Relaxed structures: Ge5SiN8

In Ge5SiN8, every Si atom was replaced by Sn or Hf. Each began in the structure of Ge5SiN8, and the atoms and the lattice relaxed within its symmetry.

Ge5SiN8 (R-3m), relaxed in r2SCAN (our DFT code):
{"group": "R-3m", "cell": {"a": 5.755, "c": 14.073}, "sites": [["Ge", "6c", 0, 0, 0.3738], ["Ge", "9d", 0, 0.5, 0.5], ["N", "6c", 0, 0, 0.241], ["N", "18h", 0.0277, 0.5138, 0.7494], ["Si", "3a", 0, 0, 0]]}

Ge5SiN8 (R-3m), relaxed in LDA (Quantum ESPRESSO):
{"group": "R-3m", "cell": {"a": 5.724, "c": 13.997}, "sites": [["Ge", "6c", 0, 0, 0.3738], ["Ge", "9d", 0, 0.5, 0.5], ["N", "6c", 0, 0, 0.2411], ["N", "18h", 0.0276, 0.5138, 0.7492], ["Si", "3a", 0, 0, 0]]}

Ge5SnN8 (R-3m), relaxed in r2SCAN (our DFT code):
{"group": "R-3m", "cell": {"a": 5.897, "c": 14.582}, "sites": [["Ge", "6c", 0, 0, 0.3782], ["Ge", "9d", 0, 0.5, 0.5], ["N", "6c", 0, 0, 0.2429], ["N", "18h", 0.0127, 0.5063, 0.7574], ["Sn", "3a", 0, 0, 0]]}

Ge5HfN8 (R-3m), relaxed in r2SCAN (our DFT code):
{"group": "R-3m", "cell": {"a": 5.934, "c": 14.552}, "sites": [["Ge", "6c", 0, 0, 0.3799], ["Ge", "9d", 0, 0.5, 0.5], ["Hf", "3a", 0, 0, 0], ["N", "6c", 0, 0, 0.2409], ["N", "18h", 0.009, 0.5045, 0.7566]]}
